Relaxed structures: C

A uniaxial stress strained a sheet of pure C in its plane, at right angles to a shortest lattice vector. Positive strain is tensile. The atoms and the rest of the lattice relaxed, so that the only stress is the imposed one.

A sheet of C, +4% uniaxial strain in its plane, at right angles to a shortest lattice vector, relaxed in PBEsol (VASP):
2
Lattice="0 2.4449 0 -2.2164 -1.2224 0 0 0 13.0011" pbc="T T F"
C -1.843 -0.611 6.501
C -0.373 1.834 6.501

A sheet of C, +4% uniaxial strain in its plane, at right angles to a shortest lattice vector, other dimensions held, relaxed in PBEsol (VASP):
2
Lattice="0 2.4608 0 -2.2164 -1.2304 0 0 0 13.0011" pbc="T T F"
C -1.844 -0.615 6.501
C -0.372 1.846 6.501
